Relaxed structures: LiCo3O6

Biaxial strain was applied to LiCo3O6 in the (001) plane. Positive strain is tensile. Indices refer to the conventional cell of the ordered crystal (C2/m). The atoms and the rest of the lattice relaxed, so that the only stress is the imposed one.

LiCo3O6 (C2/m), -2% biaxial strain in the (001) plane, spin-polarized, relaxed in PBEsol (VASP):
{"group": "C2/m", "cell": {"a": 4.721, "b": 8.148, "c": 5.153, "beta": 107.78}, "sites": [["Co", "2c", 0, 0, 0.5], ["Co", "4h", 0, 0.3294, 0.5], ["Li", "2b", 0, 0.5, 0], ["O", "4i", 0.2262, 0.5, 0.6938], ["O", "8j", 0.2377, 0.1632, 0.7029]]}

LiCo3O6 (C2/m), -1% biaxial strain in the (001) plane, spin-polarized, relaxed in PBEsol (VASP):
{"group": "C2/m", "cell": {"a": 4.769, "b": 8.231, "c": 5.124, "beta": 108.18}, "sites": [["Co", "2c", 0, 0, 0.5], ["Co", "4h", 0, 0.3299, 0.5], ["Li", "2b", 0, 0.5, 0], ["O", "4i", 0.2261, 0.5, 0.6935], ["O", "8j", 0.2375, 0.1633, 0.7013]]}

LiCo3O6 (C2/m), +1% biaxial strain in the (001) plane, spin-polarized, relaxed in PBEsol (VASP):
{"group": "C2/m", "cell": {"a": 4.865, "b": 8.397, "c": 5.072, "beta": 108.87}, "sites": [["Co", "2c", 0, 0, 0.5], ["Co", "4h", 0, 0.3305, 0.5], ["Li", "2b", 0, 0.5, 0], ["O", "4i", 0.2259, 0.5, 0.6924], ["O", "8j", 0.2367, 0.1634, 0.6979]]}

LiCo3O6 (C2/m), +2% biaxial strain in the (001) plane, spin-polarized, relaxed in PBEsol (VASP):
{"group": "C2/m", "cell": {"a": 4.913, "b": 8.481, "c": 5.045, "beta": 109.21}, "sites": [["Co", "2c", 0, 0, 0.5], ["Co", "4h", 0, 0.3308, 0.5], ["Li", "2b", 0, 0.5, 0], ["O", "4i", 0.2258, 0.5, 0.6921], ["O", "8j", 0.2362, 0.1634, 0.6963]]}

LiCo3O6 (C2/m), +2% biaxial strain in the (001) plane, other dimensions held, spin-polarized, relaxed in PBEsol (VASP):
{"group": "C2/m", "cell": {"a": 4.913, "b": 8.481, "c": 5.111, "beta": 108.9}, "sites": [["Co", "2c", 0, 0, 0.5], ["Co", "4h", 0, 0.3309, 0.5], ["Li", "2b", 0, 0.5, 0], ["O", "4i", 0.2248, 0.5, 0.6896], ["O", "8j", 0.2351, 0.1634, 0.6935]]}
